Relaxed structures: K3TaSeTe3

A uniaxial stress strained K3TaSeTe3 along [0001]. Positive strain is tensile. Indices refer to the conventional cell of the ordered crystal (R3m). The atoms and the rest of the lattice relaxed, so that the only stress is the imposed one.

K3TaSeTe3 (R3m), relaxed in HSE06 (VASP):
{"group": "R3m", "cell": {"a": 12.305, "c": 7.092}, "sites": [["K", "9b", 0.0266, 0.5133, 0.664], ["Se", "3a", 0, 0, 0.9538], ["Ta", "3a", 0, 0, 0.6213], ["Te", "9b", 0.099, 0.5495, 0.1719]]}

K3TaSeTe3 (R3m), relaxed in PBEsol (VASP):
{"group": "R3m", "cell": {"a": 12.002, "c": 6.993}, "sites": [["K", "9b", 0.0243, 0.5122, 0.6609], ["Se", "3a", 0, 0, 0.9617], ["Ta", "3a", 0, 0, 0.6231], ["Te", "9b", 0.0931, 0.5465, 0.1717]]}

K3TaSeTe3 (R3m), -1% uniaxial strain along [0001], relaxed in HSE06 (VASP):
{"group": "R3m", "cell": {"a": 12.343, "c": 7.024}, "sites": [["K", "9b", 0.0265, 0.5133, 0.6642], ["Se", "3a", 0, 0, 0.9564], ["Ta", "3a", 0, 0, 0.6209], ["Te", "9b", 0.0996, 0.5498, 0.1709]]}

K3TaSeTe3 (R3m), -1% uniaxial strain along [0001], relaxed in PBEsol (VASP):
{"group": "R3m", "cell": {"a": 12.041, "c": 6.924}, "sites": [["K", "9b", 0.0245, 0.5122, 0.6614], ["Se", "3a", 0, 0, 0.9643], ["Ta", "3a", 0, 0, 0.6225], ["Te", "9b", 0.0937, 0.5468, 0.1706]]}

K3TaSeTe3 (R3m), -1% uniaxial strain along [0001], relaxed in r2SCAN (VASP):
{"group": "R3m", "cell": {"a": 12.251, "c": 7.012}, "sites": [["K", "9b", 0.026, 0.513, 0.6631], ["Se", "3a", 0, 0, 0.9594], ["Ta", "3a", 0, 0, 0.6217], ["Te", "9b", 0.0971, 0.5486, 0.1707]]}

K3TaSeTe3 (R3m), -0.5% uniaxial strain along [0001], relaxed in HSE06 (VASP):
{"group": "R3m", "cell": {"a": 12.323, "c": 7.059}, "sites": [["K", "9b", 0.0266, 0.5133, 0.6641], ["Se", "3a", 0, 0, 0.955], ["Ta", "3a", 0, 0, 0.6211], ["Te", "9b", 0.0993, 0.5496, 0.1714]]}

K3TaSeTe3 (R3m), -0.5% uniaxial strain along [0001], relaxed in PBEsol (VASP):
{"group": "R3m", "cell": {"a": 12.022, "c": 6.959}, "sites": [["K", "9b", 0.0244, 0.5122, 0.6612], ["Se", "3a", 0, 0, 0.963], ["Ta", "3a", 0, 0, 0.6228], ["Te", "9b", 0.0934, 0.5467, 0.1711]]}

K3TaSeTe3 (R3m), -0.5% uniaxial strain along [0001], relaxed in r2SCAN (VASP):
{"group": "R3m", "cell": {"a": 12.232, "c": 7.048}, "sites": [["K", "9b", 0.026, 0.513, 0.663], ["Se", "3a", 0, 0, 0.9581], ["Ta", "3a", 0, 0, 0.622], ["Te", "9b", 0.0968, 0.5484, 0.1712]]}

K3TaSeTe3 (R3m), +0.5% uniaxial strain along [0001], relaxed in HSE06 (VASP):
{"group": "R3m", "cell": {"a": 12.283, "c": 7.13}, "sites": [["K", "9b", 0.0265, 0.5133, 0.6638], ["Se", "3a", 0, 0, 0.9525], ["Ta", "3a", 0, 0, 0.6216], ["Te", "9b", 0.0987, 0.5493, 0.1724]]}

K3TaSeTe3 (R3m), +0.5% uniaxial strain along [0001], relaxed in PBEsol (VASP):
{"group": "R3m", "cell": {"a": 11.984, "c": 7.028}, "sites": [["K", "9b", 0.0242, 0.5121, 0.6607], ["Se", "3a", 0, 0, 0.9605], ["Ta", "3a", 0, 0, 0.6234], ["Te", "9b", 0.0928, 0.5464, 0.1723]]}

K3TaSeTe3 (R3m), +0.5% uniaxial strain along [0001], relaxed in r2SCAN (VASP):
{"group": "R3m", "cell": {"a": 12.192, "c": 7.118}, "sites": [["K", "9b", 0.0259, 0.5129, 0.6626], ["Se", "3a", 0, 0, 0.9555], ["Ta", "3a", 0, 0, 0.6225], ["Te", "9b", 0.0962, 0.5481, 0.1723]]}

K3TaSeTe3 (R3m), +1% uniaxial strain along [0001], relaxed in HSE06 (VASP):
{"group": "R3m", "cell": {"a": 12.264, "c": 7.165}, "sites": [["K", "9b", 0.0265, 0.5132, 0.6636], ["Se", "3a", 0, 0, 0.9513], ["Ta", "3a", 0, 0, 0.6219], ["Te", "9b", 0.0984, 0.5492, 0.1729]]}

K3TaSeTe3 (R3m), +1% uniaxial strain along [0001], relaxed in PBEsol (VASP):
{"group": "R3m", "cell": {"a": 11.965, "c": 7.063}, "sites": [["K", "9b", 0.0241, 0.512, 0.6603], ["Se", "3a", 0, 0, 0.9593], ["Ta", "3a", 0, 0, 0.6238], ["Te", "9b", 0.0925, 0.5462, 0.1729]]}

K3TaSeTe3 (R3m), +1% uniaxial strain along [0001], relaxed in r2SCAN (VASP):
{"group": "R3m", "cell": {"a": 12.174, "c": 7.154}, "sites": [["K", "9b", 0.0258, 0.5129, 0.6623], ["Se", "3a", 0, 0, 0.9543], ["Ta", "3a", 0, 0, 0.6228], ["Te", "9b", 0.096, 0.548, 0.1728]]}

K3TaSeTe3 (R3m), +1% uniaxial strain along [0001], other dimensions held, relaxed in HSE06 (VASP):
{"group": "R3m", "cell": {"a": 12.301, "c": 7.165}, "sites": [["K", "9b", 0.0268, 0.5134, 0.664], ["Se", "3a", 0, 0, 0.9509], ["Ta", "3a", 0, 0, 0.6215], ["Te", "9b", 0.099, 0.5495, 0.1727]]}

K3TaSeTe3 (R3m), +1% uniaxial strain along [0001], other dimensions held, relaxed in PBEsol (VASP):
{"group": "R3m", "cell": {"a": 12.002, "c": 7.063}, "sites": [["K", "9b", 0.0244, 0.5122, 0.6608], ["Se", "3a", 0, 0, 0.9588], ["Ta", "3a", 0, 0, 0.6234], ["Te", "9b", 0.0931, 0.5466, 0.1727]]}

K3TaSeTe3 (R3m), +1% uniaxial strain along [0001], other dimensions held, relaxed in r2SCAN (VASP):
{"group": "R3m", "cell": {"a": 12.212, "c": 7.154}, "sites": [["K", "9b", 0.0262, 0.5131, 0.6629], ["Se", "3a", 0, 0, 0.9538], ["Ta", "3a", 0, 0, 0.6224], ["Te", "9b", 0.0966, 0.5483, 0.1726]]}
